Relaxed structures: HfSi

In HfSi, a fraction x of the Si atoms was replaced by Ge. Every composition used one cell of 8 atoms with 4 of these sites, and the atoms and the lattice relaxed.

HfSi (Fm-3m), relaxed in AM05 (VASP):
{"group": "Fm-3m", "cell": {"a": 5.289}, "sites": [["Hf", "4a", 0, 0, 0], ["Si", "4b", 0, 0, 0.5]]}

HfSi (Fm-3m), relaxed in r2SCAN-L (VASP):
{"group": "Fm-3m", "cell": {"a": 5.347}, "sites": [["Hf", "4a", 0, 0, 0], ["Si", "4b", 0, 0, 0.5]]}

HfSi (Fm-3m), relaxed in HSE06 (VASP):
{"group": "Fm-3m", "cell": {"a": 5.327}, "sites": [["Hf", "4a", 0, 0, 0], ["Si", "4b", 0, 0, 0.5]]}

HfSi (Fm-3m), relaxed in LDA (SIESTA):
{"group": "Fm-3m", "cell": {"a": 5.249}, "sites": [["Hf", "4a", 0, 0, 0], ["Si", "4b", 0, 0, 0.5]]}

Hf4Si3Ge (Pm-3m), relaxed in PBEsol (GPAW):
{"group": "Pm-3m", "cell": {"a": 5.326}, "sites": [["Ge", "1b", 0.5, 0.5, 0.5], ["Hf", "1a", 0, 0, 0], ["Hf", "3c", 0, 0.5, 0.5], ["Si", "3d", 0, 0, 0.5]]}

Hf2SiGe (P4/mmm), relaxed in r2SCAN (VASP):
{"group": "P4/mmm", "cell": {"a": 3.8, "c": 5.374}, "sites": [["Ge", "1b", 0, 0, 0.5], ["Hf", "1a", 0, 0, 0], ["Hf", "1d", 0.5, 0.5, 0.5], ["Si", "1c", 0.5, 0.5, 0]]}

Hf2SiGe (P4/mmm), relaxed in PBEsol (GPAW):
{"group": "P4/mmm", "cell": {"a": 3.779, "c": 5.343}, "sites": [["Ge", "1b", 0, 0, 0.5], ["Hf", "1a", 0, 0, 0], ["Hf", "1d", 0.5, 0.5, 0.5], ["Si", "1c", 0.5, 0.5, 0]]}

Hf2SiGe (P4/mmm), relaxed in AM05 (VASP):
{"group": "P4/mmm", "cell": {"a": 3.768, "c": 5.328}, "sites": [["Ge", "1b", 0, 0, 0.5], ["Hf", "1a", 0, 0, 0], ["Hf", "1d", 0.5, 0.5, 0.5], ["Si", "1c", 0.5, 0.5, 0]]}

Hf2SiGe (P4/mmm), relaxed in r2SCAN-L (VASP):
{"group": "P4/mmm", "cell": {"a": 3.807, "c": 5.383}, "sites": [["Ge", "1b", 0, 0, 0.5], ["Hf", "1a", 0, 0, 0], ["Hf", "1d", 0.5, 0.5, 0.5], ["Si", "1c", 0.5, 0.5, 0]]}

Hf2SiGe (P4/mmm), relaxed in HSE06 (VASP):
{"group": "P4/mmm", "cell": {"a": 3.794, "c": 5.366}, "sites": [["Ge", "1b", 0, 0, 0.5], ["Hf", "1a", 0, 0, 0], ["Hf", "1d", 0.5, 0.5, 0.5], ["Si", "1c", 0.5, 0.5, 0]]}

Hf2SiGe (P4/mmm), relaxed in LDA (SIESTA):
{"group": "P4/mmm", "cell": {"a": 3.741, "c": 5.289}, "sites": [["Ge", "1b", 0, 0, 0.5], ["Hf", "1a", 0, 0, 0], ["Hf", "1d", 0.5, 0.5, 0.5], ["Si", "1c", 0.5, 0.5, 0]]}

Hf4SiGe3 (Pm-3m), relaxed in PBEsol (GPAW):
{"group": "Pm-3m", "cell": {"a": 5.361}, "sites": [["Ge", "3c", 0, 0.5, 0.5], ["Hf", "1b", 0.5, 0.5, 0.5], ["Hf", "3d", 0, 0, 0.5], ["Si", "1a", 0, 0, 0]]}

HfGe (Fm-3m), relaxed in r2SCAN (VASP):
{"group": "Fm-3m", "cell": {"a": 5.407}, "sites": [["Ge", "4b", 0, 0, 0.5], ["Hf", "4a", 0, 0, 0]]}

HfGe (Fm-3m), relaxed in AM05 (VASP):
{"group": "Fm-3m", "cell": {"a": 5.367}, "sites": [["Ge", "4b", 0, 0, 0.5], ["Hf", "4a", 0, 0, 0]]}

HfGe (Fm-3m), relaxed in r2SCAN-L (VASP):
{"group": "Fm-3m", "cell": {"a": 5.418}, "sites": [["Ge", "4b", 0, 0, 0.5], ["Hf", "4a", 0, 0, 0]]}

HfGe (Fm-3m), relaxed in HSE06 (VASP):
{"group": "Fm-3m", "cell": {"a": 5.404}, "sites": [["Ge", "4b", 0, 0, 0.5], ["Hf", "4a", 0, 0, 0]]}
